Orthorhombic Ru5Ni3Ag2 from first principles

Ru5Ni3Ag2 was derived from Co5Pt3Ag2 (Cmmm; itself made from CoPt by substitution) by replacing Co by Ru, then replacing Pt by Ni.

Method
We optimised the atoms and lattice with plane-wave PBE, keeping the symmetry. We then ran r2SCAN on the result. For comparison we relaxed it with the machine-learned potential PET-OMat-S.

Computing times, on virtual CPUs of a shared Intel Xeon (Granite Rapids) server
Method | k-points | One run
PBE | 8×8×8 | 93 s on 4 CPUs
r2SCAN | 8×8×8 | 4.6 min on 1 CPU
PET-OMat-S | n/a | under 1 s on 1 CPU
One run is the wall time to compute the 10-atom cell from scratch, at fixed geometry with those k-points, plus any analysis of its bands, orbitals and charges, which differs between methods.

The density of states is a broadened average over interpolated bands, and can be 20% or more from the value at the Fermi level itself. The properties listed below are for a state with no moment on Ni. A review of the runs doubts the formation energy and density of states from r2SCAN, as a missing or small moment may come from starting with too little spin, or none.

Structure
Orthorhombic, Cmmm (No. 65), with a = 3.714 Å, b = 18.523 Å, c = 3.980 Å
Ru 4i (0, 0.2054, 0), 4i (0, 0.4015, 0), 2a (0, 0, 0)
Ag 4j (0, 0.1021, 1/2)
Ni 4j (0, 0.2957, 1/2), 2c (0, 1/2, 1/2)

Properties
Formation energy (eV/atom): PBE gives 0.437, PET-OMat-S gives 0.450
Volume per atom (Å³): PBE gives 13.69, PET-OMat-S gives 13.64
Bulk modulus (GPa): PET-OMat-S gives 203
Density of states at E_F (states/eV per atom): PBE gives 1.35, r2SCAN gives 1.22

It has no band gap in PBE, and the states at the Fermi level are mainly Ru d and Ni d.

Stability
At 0 K, PET-OMat-S finds it unstable, with imaginary vibration in a supercell of 40 atoms (down to 26i cm⁻¹). In PBE it is unstable against its elements.